Relaxed structures: Mg2ZnCl6

In a sheet of Mg2ZnCl6, every Mg atom was replaced by Ca or Cd. Each began in the structure of Mg2ZnCl6, and the atoms and the in-plane lattice relaxed within its symmetry.

A sheet of Ca2ZnCl6, unstable to distortion according to a learned potential, relaxed in PBE (GPAW):
9
Lattice="10.4094 -0.0059 0 -0.747 3.8781 0 0 0 15.9687" pbc="T T F"
Cl 4.151 2.811 6.511
Cl 0.906 0.175 6.581
Cl 8.032 1.547 6.65
Ca 3.251 0.626 7.891
Zn -0.373 1.939 7.984
Ca 6.411 3.246 8.078
Cl 1.63 2.325 9.319
Cl 8.756 3.698 9.388
Cl 5.511 1.062 9.457

A sheet of Cd2ZnCl6, relaxed in PBE (GPAW):
9
Lattice="10.0494 0.0062 0 -0.7167 3.721 0 0 0 15.9321" pbc="T T F"
Cl 3.987 2.698 6.488
Cl 0.949 0.183 6.57
Cl 7.683 1.48 6.591
Cd 3.182 0.613 7.909
Zn -0.358 1.86 7.966
Cd 6.151 3.114 8.023
Cl 1.649 2.247 9.342
Cl 5.345 1.03 9.444
Cl 8.384 3.544 9.362

A sheet of Cd2ZnCl6, held on the lattice of Mg2ZnCl6, relaxed in PBE (GPAW):
9
Lattice="9.6193 -0.0002 0 -0.6883 3.5736 0 0 0 15.7601" pbc="T T F"
Cl 3.805 2.586 6.313
Cl 0.918 0.177 6.442
Cl 7.342 1.414 6.409
Cd 3.065 0.59 7.855
Zn -0.344 1.787 7.88
Cd 5.866 2.983 7.905
Cl 8.013 3.396 9.318
Cl 5.126 0.987 9.447
Cl 1.589 2.159 9.351
